Relaxed structures: Cd3Zn2S5

Films of Cd3Zn2S5 with (100) faces were cut to different thicknesses. Each has the bulk's composition, and bare surfaces. Indices refer to the conventional cell of the ordered crystal (Imm2). On the cubic axes of the simpler crystal in which Zn and Cd aren't told apart, (100) is of the type {110}. The in-plane lattice was held at the bulk's, and all atoms relaxed.

Cd3Zn2S5 (Imm2), relaxed in HSE06:
{"group": "Imm2", "cell": {"a": 4.01, "b": 20.116, "c": 5.733}, "sites": [["Cd", "2a", 0, 0, 0.999], ["Cd", "4d", 0, 0.1987, 0.9983], ["S", "2b", 0, 0.5, 0.7708], ["S", "4d", 0, 0.0995, 0.7246], ["S", "4d", 0, 0.3064, 0.7671], ["Zn", "4d", 0, 0.4026, 0.0002]]}

The (100) surface of Cd3Zn2S5 (Imm2), 4.0 Å film, relaxed in HSE06:
20
Lattice="20.1147 0 0 0 5.7332 0 0 0 14.9799" pbc="T T F"
S 7.978 1.507 6.106
S 12.137 1.507 6.106
S 3.802 1.734 6.437
S 16.313 1.734 6.437
S 0 1.744 6.705
Cd 10.057 2.614 6.842
Cd 6.013 2.656 7.057
Cd 14.101 2.656 7.057
Zn 1.964 2.674 7.397
Zn 18.151 2.674 7.397
Zn 8.094 5.54 7.583
Zn 12.021 5.54 7.583
Cd 4.044 5.523 7.923
Cd 16.071 5.523 7.923
Cd 0 5.48 8.138
S 10.057 4.611 8.275
S 6.255 4.601 8.543
S 13.859 4.601 8.543
S 2.08 4.373 8.874
S 18.035 4.373 8.874

The (100) surface of Cd3Zn2S5 (Imm2), 4.0 Å film, relaxed in PBEsol:
20
Lattice="19.8828 0 0 0 5.6747 0 0 0 14.9799" pbc="T T F"
S 7.883 1.488 6.11
S 12 1.488 6.11
S 3.751 1.722 6.416
S 16.132 1.722 6.416
S 0 1.732 6.677
Cd 9.941 2.582 6.882
Cd 5.94 2.628 7.088
Cd 13.943 2.628 7.088
Zn 1.939 2.645 7.401
Zn 17.944 2.645 7.401
Zn 8.002 5.482 7.579
Zn 11.881 5.482 7.579
Cd 4.001 5.466 7.892
Cd 15.881 5.466 7.892
Cd 0 5.419 8.098
S 9.941 4.569 8.303
S 6.19 4.559 8.564
S 13.692 4.559 8.564
S 2.059 4.325 8.87
S 17.824 4.325 8.87

The (100) surface of Cd3Zn2S5 (Imm2), 4.0 Å film, relaxed in r2SCAN:
20
Lattice="20.0362 0 0 0 5.7249 0 0 0 14.9799" pbc="T T F"
S 7.945 1.494 6.112
S 12.092 1.494 6.112
S 3.777 1.745 6.426
S 16.26 1.745 6.426
S 0 1.754 6.693
Cd 10.018 2.604 6.871
Cd 5.989 2.649 7.083
Cd 14.047 2.649 7.083
Zn 1.952 2.668 7.399
Zn 18.084 2.668 7.399
Zn 8.066 5.53 7.581
Zn 11.97 5.53 7.581
Cd 4.029 5.511 7.897
Cd 16.007 5.511 7.897
Cd 0 5.466 8.109
S 10.018 4.616 8.287
S 6.241 4.607 8.554
S 13.795 4.607 8.554
S 2.073 4.356 8.868
S 17.963 4.356 8.868

The (100) surface of Cd3Zn2S5 (Imm2), 4.0 Å film, relaxed in r2SCAN+D3(BJ):
20
Lattice="19.9321 0 0 0 5.7013 0 0 0 14.9799" pbc="T T F"
S 7.901 1.481 6.097
S 12.031 1.481 6.097
S 3.757 1.737 6.41
S 16.175 1.737 6.41
S 0 1.742 6.682
Cd 9.966 2.595 6.865
Cd 5.96 2.644 7.083
Cd 13.972 2.644 7.083
Zn 1.943 2.659 7.398
Zn 17.989 2.659 7.398
Zn 8.023 5.51 7.582
Zn 11.909 5.51 7.582
Cd 4.006 5.495 7.897
Cd 15.926 5.495 7.897
Cd 0 5.446 8.115
S 9.966 4.592 8.298
S 6.209 4.587 8.57
S 13.723 4.587 8.57
S 2.065 4.332 8.882
S 17.867 4.332 8.882

The (100) surface of Cd3Zn2S5 (Imm2), 5.9 Å film, relaxed in HSE06:
30
Lattice="20.1147 0 0 0 5.7332 0 0 0 16.9597" pbc="T T F"
S 3.834 1.539 6.31
S 16.281 1.539 6.31
S 8.016 1.365 6.432
S 12.099 1.365 6.432
S 0 1.57 6.353
Cd 5.963 2.677 6.778
Cd 10.057 2.684 6.816
Cd 14.152 2.677 6.778
Zn 1.933 2.629 6.87
Zn 18.182 2.629 6.87
Cd 0 0.145 8.48
Cd 3.978 0.189 8.48
Zn 8.065 0.197 8.48
Zn 12.05 0.197 8.48
Cd 16.137 0.189 8.48
S 2 4.289 8.48
S 18.115 4.289 8.48
S 6.12 4.534 8.48
S 13.995 4.534 8.48
S 10.057 4.585 8.48
Zn 1.933 2.629 10.09
Zn 18.182 2.629 10.09
Cd 10.057 2.684 10.144
Cd 5.963 2.677 10.182
Cd 14.152 2.677 10.182
S 8.016 1.365 10.528
S 12.099 1.365 10.528
S 3.834 1.539 10.649
S 16.281 1.539 10.649
S 0 1.57 10.607

The (100) surface of Cd3Zn2S5 (Imm2), 5.9 Å film, relaxed in PBEsol:
30
Lattice="19.8828 0 0 0 5.6747 0 0 0 16.9597" pbc="T T F"
S 3.778 1.517 6.307
S 16.105 1.517 6.307
S 7.921 1.334 6.437
S 11.962 1.334 6.437
S 0 1.55 6.353
Cd 5.887 2.636 6.834
Cd 13.996 2.636 6.834
Zn 1.907 2.591 6.919
Cd 9.941 2.647 6.87
Zn 17.976 2.591 6.919
Cd 0 0.167 8.48
Cd 3.931 0.215 8.48
Zn 7.975 0.216 8.48
Zn 11.907 0.216 8.48
Cd 15.952 0.215 8.48
S 1.979 4.259 8.48
S 17.904 4.259 8.48
S 6.056 4.512 8.48
S 13.827 4.512 8.48
S 9.941 4.564 8.48
Zn 1.907 2.591 10.04
Zn 17.976 2.591 10.04
Cd 5.887 2.636 10.125
Cd 9.941 2.647 10.09
Cd 13.996 2.636 10.125
S 7.921 1.334 10.522
S 11.962 1.334 10.522
S 0 1.55 10.607
S 3.778 1.517 10.653
S 16.105 1.517 10.653

The (100) surface of Cd3Zn2S5 (Imm2), 5.9 Å film, relaxed in r2SCAN:
30
Lattice="20.0362 0 0 0 5.7249 0 0 0 16.9597" pbc="T T F"
S 3.803 1.538 6.304
S 16.233 1.538 6.304
S 7.982 1.353 6.437
S 12.054 1.353 6.437
S 0 1.571 6.351
Cd 5.931 2.668 6.803
Cd 10.018 2.682 6.841
Cd 14.105 2.668 6.803
Zn 1.919 2.612 6.896
Zn 18.117 2.612 6.896
Cd 0 0.148 8.48
Cd 3.96 0.201 8.48
Zn 8.037 0.211 8.48
Zn 11.999 0.211 8.48
Cd 16.076 0.201 8.48
S 1.994 4.275 8.48
S 18.042 4.275 8.48
S 6.107 4.545 8.48
S 13.93 4.545 8.48
S 10.018 4.603 8.48
Zn 1.919 2.612 10.063
Zn 18.117 2.612 10.063
Cd 10.018 2.682 10.119
Cd 5.931 2.668 10.157
Cd 14.105 2.668 10.157
S 7.982 1.353 10.523
S 12.054 1.353 10.523
S 0 1.571 10.609
S 3.803 1.538 10.656
S 16.233 1.538 10.656

The (100) surface of Cd3Zn2S5 (Imm2), 5.9 Å film, relaxed in r2SCAN+D3(BJ):
30
Lattice="19.9321 0 0 0 5.7013 0 0 0 16.9597" pbc="T T F"
S 3.785 1.523 6.296
S 16.147 1.523 6.296
S 0 1.556 6.346
S 7.942 1.34 6.431
S 11.99 1.34 6.431
Cd 5.902 2.664 6.802
Cd 9.966 2.678 6.839
Cd 14.03 2.664 6.802
Zn 1.91 2.602 6.895
Zn 18.022 2.602 6.895
Cd 0 0.152 8.48
Cd 3.94 0.209 8.48
Zn 7.996 0.218 8.48
Zn 11.936 0.218 8.48
Cd 15.992 0.209 8.48
S 1.986 4.256 8.48
S 17.946 4.256 8.48
S 6.077 4.528 8.48
S 13.856 4.528 8.48
S 9.966 4.585 8.48
Zn 1.91 2.602 10.064
Zn 18.022 2.602 10.064
Cd 9.966 2.678 10.12
Cd 5.902 2.664 10.158
Cd 14.03 2.664 10.158
S 7.942 1.34 10.528
S 11.99 1.34 10.528
S 0 1.556 10.614
S 3.785 1.523 10.663
S 16.147 1.523 10.663

The (100) surface of Cd3Zn2S5 (Imm2), 7.9 Å film, relaxed in HSE06:
40
Lattice="20.1147 0 0 0 5.7332 0 0 0 18.9395" pbc="T T F"
S 8 1.324 6.305
S 12.115 1.324 6.305
S 3.794 1.581 6.293
S 16.32 1.581 6.293
S 0 1.628 6.426
Cd 5.969 2.606 6.839
Cd 10.057 2.577 6.817
Cd 14.146 2.606 6.839
Zn 1.935 2.637 7.054
Zn 18.179 2.637 7.054
Cd 3.99 0.112 8.321
Zn 8.075 0.079 8.256
Zn 12.04 0.079 8.256
Cd 16.125 0.112 8.321
Cd 0 0.104 8.419
S 10.057 4.506 8.396
S 6.133 4.478 8.477
S 13.981 4.478 8.477
S 2.005 4.276 8.655
S 18.11 4.276 8.655
S 8.053 1.409 10.284
S 12.062 1.409 10.284
S 0 1.639 10.544
S 3.924 1.611 10.463
S 16.191 1.611 10.463
Cd 10.057 2.971 10.521
Cd 6.068 2.979 10.618
Cd 14.047 2.979 10.618
Zn 1.983 2.946 10.683
Zn 18.132 2.946 10.683
Zn 8.122 5.504 11.886
Zn 11.993 5.504 11.886
Cd 0 5.443 12.122
Cd 4.089 5.472 12.101
Cd 16.026 5.472 12.101
S 10.057 4.494 12.513
S 2.057 4.191 12.635
S 18.057 4.191 12.635
S 6.263 4.448 12.646
S 13.852 4.448 12.646

The (100) surface of Cd3Zn2S5 (Imm2), 7.9 Å film, relaxed in PBEsol:
40
Lattice="19.8828 0 0 0 5.6747 0 0 0 18.9395" pbc="T T F"
S 7.907 1.297 6.327
S 11.976 1.297 6.327
S 3.741 1.562 6.3
S 16.142 1.562 6.3
S 0 1.61 6.432
Cd 9.941 2.535 6.897
Cd 5.894 2.558 6.915
Cd 13.989 2.558 6.915
Zn 1.911 2.595 7.105
Zn 17.972 2.595 7.105
Cd 3.942 0.125 8.327
Zn 7.985 0.091 8.273
Zn 11.898 0.091 8.273
Cd 15.941 0.125 8.327
Cd 0 0.115 8.423
S 9.941 4.477 8.421
S 6.069 4.448 8.499
S 13.814 4.448 8.499
S 1.982 4.235 8.669
S 17.9 4.235 8.669
S 7.959 1.397 10.27
S 11.924 1.397 10.27
S 3.873 1.61 10.441
S 16.01 1.61 10.441
S 0 1.64 10.518
Cd 9.941 2.953 10.516
Cd 5.999 2.963 10.612
Cd 13.883 2.963 10.612
Zn 1.956 2.929 10.667
Zn 17.927 2.929 10.667
Zn 8.03 5.432 11.834
Zn 11.852 5.432 11.834
Cd 0 5.372 12.043
Cd 4.047 5.396 12.025
Cd 15.835 5.396 12.025
S 9.941 4.448 12.508
S 2.034 4.134 12.613
S 17.848 4.134 12.613
S 6.201 4.399 12.64
S 13.682 4.399 12.64

The (100) surface of Cd3Zn2S5 (Imm2), 7.9 Å film, relaxed in r2SCAN:
40
Lattice="20.0362 0 0 0 5.7249 0 0 0 18.9395" pbc="T T F"
S 7.967 1.305 6.316
S 12.069 1.305 6.316
S 3.763 1.588 6.29
S 16.273 1.588 6.29
S 0 1.642 6.426
Cd 5.941 2.587 6.877
Cd 10.018 2.56 6.858
Cd 14.095 2.587 6.877
Zn 1.924 2.627 7.082
Zn 18.113 2.627 7.082
Cd 3.972 0.119 8.316
Zn 8.047 0.082 8.263
Zn 11.989 0.082 8.263
Cd 16.064 0.119 8.316
Cd 0 0.112 8.414
S 10.018 4.512 8.406
S 6.119 4.482 8.488
S 13.918 4.482 8.488
S 1.997 4.265 8.663
S 18.04 4.265 8.663
S 8.021 1.402 10.276
S 12.015 1.402 10.276
S 0 1.65 10.534
S 3.9 1.62 10.452
S 16.137 1.62 10.452
Cd 10.018 2.974 10.525
Cd 6.046 2.981 10.623
Cd 13.991 2.981 10.623
Zn 1.971 2.945 10.676
Zn 18.066 2.945 10.676
Zn 8.094 5.489 11.858
Zn 11.942 5.489 11.858
Cd 0 5.422 12.082
Cd 4.077 5.45 12.062
Cd 15.959 5.45 12.062
S 10.018 4.504 12.514
S 2.051 4.167 12.623
S 17.985 4.167 12.623
S 6.255 4.45 12.65
S 13.781 4.45 12.65

The (100) surface of Cd3Zn2S5 (Imm2), 7.9 Å film, relaxed in r2SCAN+D3(BJ):
40
Lattice="19.9321 0 0 0 5.7013 0 0 0 18.9395" pbc="T T F"
S 7.925 1.29 6.311
S 12.007 1.29 6.311
S 3.744 1.578 6.284
S 16.188 1.578 6.284
S 0 1.633 6.423
Cd 9.966 2.549 6.864
Cd 5.913 2.579 6.886
Cd 14.019 2.579 6.886
Zn 1.915 2.619 7.089
Zn 18.017 2.619 7.089
Cd 3.953 0.122 8.313
Zn 8.006 0.085 8.264
Zn 11.926 0.085 8.264
Cd 15.98 0.122 8.313
Cd 0 0.116 8.414
S 9.966 4.492 8.412
S 6.087 4.464 8.497
S 13.845 4.464 8.497
S 1.987 4.248 8.671
S 17.945 4.248 8.671
S 7.979 1.397 10.268
S 11.953 1.397 10.268
S 3.879 1.613 10.443
S 16.053 1.613 10.443
S 0 1.641 10.528
Cd 9.966 2.967 10.525
Cd 6.014 2.973 10.626
Cd 13.919 2.973 10.626
Zn 1.96 2.935 10.676
Zn 17.972 2.935 10.676
Zn 8.051 5.469 11.851
Zn 11.881 5.469 11.851
Cd 0 5.4 12.075
Cd 4.053 5.43 12.054
Cd 15.879 5.43 12.054
S 9.966 4.483 12.517
S 2.041 4.14 12.628
S 17.891 4.14 12.628
S 6.222 4.429 12.655
S 13.71 4.429 12.655
